Relaxed structures: PtSn2

Shear strain was applied to PtSn2 between [110] and [001]. The strain is the decrease of the right angle between them, in hundredths of a radian. Only the atoms relaxed in the strained cells.

PtSn2 (Fm-3m), relaxed in AM05 (VASP):
{"group": "Fm-3m", "cell": {"a": 6.446}, "sites": [["Pt", "4a", 0, 0, 0], ["Sn", "8c", 0.25, 0.25, 0.25]]}

PtSn2 (Fm-3m), relaxed in BEEF-vdW (VASP):
{"group": "Fm-3m", "cell": {"a": 6.602}, "sites": [["Pt", "4a", 0, 0, 0], ["Sn", "8c", 0.25, 0.25, 0.25]]}

PtSn2 (Fm-3m), relaxed in rSCAN (VASP):
{"group": "Fm-3m", "cell": {"a": 6.48}, "sites": [["Pt", "4a", 0, 0, 0], ["Sn", "8c", 0.25, 0.25, 0.25]]}

PtSn2 (Fm-3m), relaxed in HSE06 (our DFT code):
{"group": "Fm-3m", "cell": {"a": 6.468}, "sites": [["Pt", "4a", 0, 0, 0], ["Sn", "8c", 0.25, 0.25, 0.25]]}

PtSn2 (Fm-3m), relaxed in rev-vdW-DF2 (CP2K):
{"group": "Fm-3m", "cell": {"a": 6.604}, "sites": [["Pt", "4a", 0, 0, 0], ["Sn", "8c", 0.25, 0.25, 0.25]]}

PtSn2 (Fm-3m), +2.25% shear strain between [110] and [001], relaxed in r2SCAN (our DFT code):
{"group": "C2/m", "cell": {"a": 7.857, "b": 4.585, "c": 4.585, "beta": 124.4}, "sites": [["Pt", "2a", 0, 0, 0], ["Sn", "4i", 0.2499, 0, 0.747]]}

PtSn2 (Fm-3m), +2.25% shear strain between [110] and [001], relaxed in PBEsol (our DFT code):
{"group": "C2/m", "cell": {"a": 7.825, "b": 4.566, "c": 4.567, "beta": 124.4}, "sites": [["Pt", "2a", 0, 0, 0], ["Sn", "4i", 0.25, 0.5, 0.2528]]}

PtSn2 (Fm-3m), +2.25% shear strain between [110] and [001], relaxed in AM05 (VASP):
{"group": "C2/m", "cell": {"a": 7.811, "b": 4.558, "c": 4.558, "beta": 124.4}, "sites": [["Pt", "2a", 0, 0, 0], ["Sn", "4i", 0.25, 0, 0.7472]]}

PtSn2 (Fm-3m), +2.25% shear strain between [110] and [001], relaxed in BEEF-vdW (VASP):
{"group": "C2/m", "cell": {"a": 8.0, "b": 4.668, "c": 4.669, "beta": 124.4}, "sites": [["Pt", "2a", 0, 0, 0], ["Sn", "4i", 0.2499, 0.5, 0.2527]]}

PtSn2 (Fm-3m), +2.25% shear strain between [110] and [001], relaxed in HSE06 (our DFT code):
{"group": "C2/m", "cell": {"a": 7.837, "b": 4.573, "c": 4.574, "beta": 124.4}, "sites": [["Pt", "2a", 0, 0, 0], ["Sn", "4i", 0.2499, 0.5, 0.2523]]}

PtSn2 (Fm-3m), +2.25% shear strain between [110] and [001], relaxed in rev-vdW-DF2 (CP2K):
{"group": "C2/m", "cell": {"a": 8.002, "b": 4.669, "c": 4.67, "beta": 124.4}, "sites": [["Pt", "2a", 0, 0, 0], ["Sn", "4i", 0.2499, 0.5, 0.2524]]}

PtSn2 (Fm-3m), +4.5% shear strain between [110] and [001], relaxed in r2SCAN (our DFT code):
{"group": "C2/m", "cell": {"a": 7.773, "b": 4.585, "c": 4.586, "beta": 123.54}, "sites": [["Pt", "2a", 0, 0, 0], ["Sn", "4i", 0.2499, 0, 0.7441]]}

PtSn2 (Fm-3m), +4.5% shear strain between [110] and [001], relaxed in PBEsol (our DFT code):
{"group": "C2/m", "cell": {"a": 7.742, "b": 4.566, "c": 4.567, "beta": 123.54}, "sites": [["Pt", "2a", 0, 0, 0], ["Sn", "4i", 0.2499, 0.5, 0.2556]]}

PtSn2 (Fm-3m), +4.5% shear strain between [110] and [001], relaxed in AM05 (VASP):
{"group": "C2/m", "cell": {"a": 7.727, "b": 4.558, "c": 4.559, "beta": 123.54}, "sites": [["Pt", "2a", 0, 0, 0], ["Sn", "4i", 0.25, 0.5, 0.2554]]}

PtSn2 (Fm-3m), +4.5% shear strain between [110] and [001], relaxed in BEEF-vdW (VASP):
{"group": "C2/m", "cell": {"a": 7.914, "b": 4.668, "c": 4.669, "beta": 123.54}, "sites": [["Pt", "2a", 0, 0, 0], ["Sn", "4i", 0.2496, 0.5, 0.2553]]}

PtSn2 (Fm-3m), +4.5% shear strain between [110] and [001], relaxed in HSE06 (our DFT code):
{"group": "C2/m", "cell": {"a": 7.753, "b": 4.573, "c": 4.574, "beta": 123.54}, "sites": [["Pt", "2a", 0, 0, 0], ["Sn", "4i", 0.2497, 0.5, 0.2547]]}

PtSn2 (Fm-3m), +4.5% shear strain between [110] and [001], relaxed in rev-vdW-DF2 (CP2K):
{"group": "C2/m", "cell": {"a": 7.916, "b": 4.669, "c": 4.671, "beta": 123.54}, "sites": [["Pt", "2a", 0, 0, 0], ["Sn", "4i", 0.2497, 0.5, 0.2549]]}

PtSn2 (Fm-3m), +6.75% shear strain between [110] and [001], relaxed in r2SCAN (our DFT code):
{"group": "C2/m", "cell": {"a": 7.689, "b": 4.585, "c": 4.588, "beta": 122.67}, "sites": [["Pt", "2a", 0, 0, 0], ["Sn", "4i", 0.2498, 0.5, 0.2587]]}

PtSn2 (Fm-3m), +6.75% shear strain between [110] and [001], relaxed in PBEsol (our DFT code):
{"group": "C2/m", "cell": {"a": 7.658, "b": 4.566, "c": 4.569, "beta": 122.67}, "sites": [["Pt", "2a", 0, 0, 0], ["Sn", "4i", 0.2496, 0.5, 0.2587]]}

PtSn2 (Fm-3m), +6.75% shear strain between [110] and [001], relaxed in AM05 (VASP):
{"group": "C2/m", "cell": {"a": 7.644, "b": 4.558, "c": 4.561, "beta": 122.67}, "sites": [["Pt", "2a", 0, 0, 0], ["Sn", "4i", 0.2497, 0.5, 0.2582]]}

PtSn2 (Fm-3m), +6.75% shear strain between [110] and [001], relaxed in BEEF-vdW (VASP):
{"group": "C2/m", "cell": {"a": 7.829, "b": 4.668, "c": 4.671, "beta": 122.67}, "sites": [["Pt", "2a", 0, 0, 0], ["Sn", "4i", 0.2493, 0.5, 0.2583]]}

PtSn2 (Fm-3m), +6.75% shear strain between [110] and [001], relaxed in rSCAN (VASP):
{"group": "C2/m", "cell": {"a": 7.684, "b": 4.582, "c": 4.585, "beta": 122.67}, "sites": [["Pt", "2a", 0, 0, 0], ["Sn", "4i", 0.2498, 0.5, 0.2583]]}

PtSn2 (Fm-3m), +6.75% shear strain between [110] and [001], relaxed in HSE06 (our DFT code):
{"group": "C2/m", "cell": {"a": 7.67, "b": 4.573, "c": 4.576, "beta": 122.67}, "sites": [["Pt", "2a", 0, 0, 0], ["Sn", "4i", 0.2493, 0.5, 0.2572]]}

PtSn2 (Fm-3m), +6.75% shear strain between [110] and [001], relaxed in rev-vdW-DF2 (CP2K):
{"group": "C2/m", "cell": {"a": 7.831, "b": 4.669, "c": 4.672, "beta": 122.67}, "sites": [["Pt", "2a", 0, 0, 0], ["Sn", "4i", 0.2493, 0.5, 0.2579]]}
